Relaxed structures: ZrMoMnOs

In ZrMoMnOs, every Mo atom was replaced by V, Cr or W. Each began in the structure of ZrMoMnOs, and the atoms and the lattice relaxed within its symmetry.

ZrCrMnOs (I-4m2), held on the lattice of ZrMoMnOs, spin-polarized, relaxed in PBE (VASP):
{"group": "I-4m2", "cell": {"a": 4.474, "c": 6.282}, "sites": [["Cr", "2d", 0, 0.5, 0.75], ["Mn", "2b", 0, 0, 0.5], ["Os", "2a", 0, 0, 0], ["Zr", "2c", 0, 0.5, 0.25]]}
